Relaxed structures: HfGeSi4N8

Biaxial strain was applied to HfGeSi4N8 in the (001) plane. Positive strain is tensile. Indices refer to the conventional cell of the ordered crystal (Pm). The atoms and the rest of the lattice relaxed, so that the only stress is the imposed one.

HfGeSi4N8 (Pm), relaxed in PBEsol:
{"group": "Pm", "cell": {"a": 7.803, "b": 3.015, "c": 7.827, "beta": 117.23}, "sites": [["Ge", "1b", 0.1603, 0.5, 0.7684], ["Hf", "1b", 0.5913, 0.5, 0.834], ["N", "1a", 0.0117, 0, 0.7086], ["N", "1a", 0.2933, 0, 0.3197], ["N", "1a", 0.6661, 0, 0.3296], ["N", "1a", 0.7046, 0, 0.0066], ["N", "1b", 0.3084, 0.5, 0.6437], ["N", "1b", 0.3524, 0.5, 0.0345], ["N", "1b", 0.6952, 0.5, 0.6412], ["N", "1b", 0.9744, 0.5, 0.3116], ["Si", "1a", 0.4163, 0, 0.1767], ["Si", "1a", 0.7608, 0, 0.5786], ["Si", "1a", 0.8401, 0, 0.2489], ["Si", "1b", 0.2249, 0.5, 0.3978]]}

HfGeSi4N8 (Pm), -2.4% biaxial strain in the (001) plane, relaxed in PBEsol:
{"group": "Pm", "cell": {"a": 7.615, "b": 2.943, "c": 7.845, "beta": 115.75}, "sites": [["Ge", "1b", 0.1544, 0.5, 0.7686], ["Hf", "1b", 0.5909, 0.5, 0.8397], ["N", "1a", 0.0015, 0, 0.7109], ["N", "1a", 0.2993, 0, 0.3224], ["N", "1a", 0.6659, 0, 0.3257], ["N", "1a", 0.7199, 0, 0.0098], ["N", "1b", 0.3083, 0.5, 0.6464], ["N", "1b", 0.3539, 0.5, 0.0291], ["N", "1b", 0.6773, 0.5, 0.6311], ["N", "1b", 0.9813, 0.5, 0.318], ["Si", "1a", 0.4177, 0, 0.1737], ["Si", "1a", 0.7499, 0, 0.5703], ["Si", "1a", 0.8464, 0, 0.2488], ["Si", "1b", 0.2335, 0.5, 0.4055]]}

HfGeSi4N8 (Pm), -1.2% biaxial strain in the (001) plane, relaxed in PBEsol:
{"group": "Pm", "cell": {"a": 7.709, "b": 2.979, "c": 7.836, "beta": 116.47}, "sites": [["Ge", "1b", 0.1573, 0.5, 0.7685], ["Hf", "1b", 0.5909, 0.5, 0.8368], ["N", "1a", 0.0066, 0, 0.7099], ["N", "1a", 0.2964, 0, 0.3211], ["N", "1a", 0.666, 0, 0.3277], ["N", "1a", 0.7122, 0, 0.0084], ["N", "1b", 0.3083, 0.5, 0.6449], ["N", "1b", 0.3533, 0.5, 0.0317], ["N", "1b", 0.6862, 0.5, 0.6361], ["N", "1b", 0.9779, 0.5, 0.3148], ["Si", "1a", 0.4171, 0, 0.1752], ["Si", "1a", 0.7553, 0, 0.5745], ["Si", "1a", 0.8432, 0, 0.2489], ["Si", "1b", 0.2292, 0.5, 0.4016]]}

HfGeSi4N8 (Pm), +1.2% biaxial strain in the (001) plane, relaxed in PBEsol:
{"group": "Pm", "cell": {"a": 7.814, "b": 3.052, "c": 7.897, "beta": 117.98}, "sites": [["Ge", "1b", 0.7683, 0.5, 0.163], ["Hf", "1b", 0.8313, 0.5, 0.5917], ["N", "1a", 0.0047, 0, 0.6976], ["N", "1a", 0.3181, 0, 0.2902], ["N", "1a", 0.3314, 0, 0.6663], ["N", "1a", 0.7075, 0, 0.0163], ["N", "1b", 0.0372, 0.5, 0.3518], ["N", "1b", 0.3086, 0.5, 0.9711], ["N", "1b", 0.6426, 0.5, 0.3086], ["N", "1b", 0.6465, 0.5, 0.7039], ["Si", "1a", 0.1782, 0, 0.4156], ["Si", "1a", 0.2489, 0, 0.837], ["Si", "1a", 0.5829, 0, 0.7663], ["Si", "1b", 0.3941, 0.5, 0.2207]]}

HfGeSi4N8 (Pm), +2.4% biaxial strain in the (001) plane, relaxed in PBEsol:
{"group": "Pm", "cell": {"a": 7.796, "b": 3.088, "c": 7.99, "beta": 118.69}, "sites": [["Ge", "1b", 0.768, 0.5, 0.1654], ["Hf", "1b", 0.8289, 0.5, 0.5921], ["N", "1a", 0.0024, 0, 0.6912], ["N", "1a", 0.3161, 0, 0.287], ["N", "1a", 0.3332, 0, 0.6665], ["N", "1a", 0.7064, 0, 0.0205], ["N", "1b", 0.0398, 0.5, 0.3515], ["N", "1b", 0.3055, 0.5, 0.9678], ["N", "1b", 0.6415, 0.5, 0.3087], ["N", "1b", 0.6519, 0.5, 0.712], ["Si", "1a", 0.1797, 0, 0.415], ["Si", "1a", 0.2488, 0, 0.8342], ["Si", "1a", 0.5873, 0, 0.7716], ["Si", "1b", 0.3903, 0.5, 0.2166]]}

HfGeSi4N8 (Pm), +2.4% biaxial strain in the (001) plane, other dimensions held, relaxed in PBEsol:
{"group": "Pm", "cell": {"a": 7.867, "b": 3.088, "c": 7.99, "beta": 117.79}, "sites": [["Ge", "1b", 0.7698, 0.5, 0.1645], ["Hf", "1b", 0.8292, 0.5, 0.5914], ["N", "1a", 0.0019, 0, 0.6939], ["N", "1a", 0.3195, 0, 0.2893], ["N", "1a", 0.3318, 0, 0.6666], ["N", "1a", 0.7072, 0, 0.0185], ["N", "1b", 0.0398, 0.5, 0.3515], ["N", "1b", 0.3053, 0.5, 0.9689], ["N", "1b", 0.6429, 0.5, 0.3089], ["N", "1b", 0.6486, 0.5, 0.7085], ["Si", "1a", 0.1806, 0, 0.4157], ["Si", "1a", 0.2456, 0, 0.8343], ["Si", "1a", 0.5839, 0, 0.7697], ["Si", "1b", 0.3939, 0.5, 0.2182]]}
